Relaxed structures: Mg3ZnO4

In Mg3ZnO4, every Mg atom was replaced by Ca or Sr. Each began in the structure of Mg3ZnO4, and the atoms and the lattice relaxed within its symmetry.

Sr3ZnO4 (Pm-3m), unstable to distortion according to a learned potential, relaxed in LDA (ABINIT):
{"group": "Pm-3m", "cell": {"a": 4.908}, "sites": [["O", "1b", 0.5, 0.5, 0.5], ["O", "3d", 0, 0, 0.5], ["Sr", "3c", 0, 0.5, 0.5], ["Zn", "1a", 0, 0, 0]]}
